Relaxed structures: GeSb2Te4

In a sheet of GeSb2Te4, every Te atom was replaced by S or Se. Each began in the structure of GeSb2Te4, and the atoms and the in-plane lattice relaxed within its symmetry.

A sheet of GeSb2S4, relaxed in PBE (GPAW):
7
Lattice="1.9312 -3.3449 0 1.9312 3.3449 0 0 0 22.8105" pbc="T T F"
S 0 0 6.291
Ge 1.931 1.115 7.46
S 1.931 -1.115 9.778
Sb 0 0 11.272
S 1.931 1.115 13.11
Sb 1.931 -1.115 14.96
S 0 0 16.415

A sheet of GeSb2Se4, relaxed in PBE (GPAW):
7
Lattice="2.0057 -3.4739 0 2.0057 3.4739 0 0 0 23.3186" pbc="T T F"
Se 0 0 6.346
Ge 2.006 1.158 7.624
Se 2.006 -1.158 9.904
Sb 0 0 11.507
Se 2.006 1.158 13.415
Sb 2.006 -1.158 15.336
Se 0 0 16.904
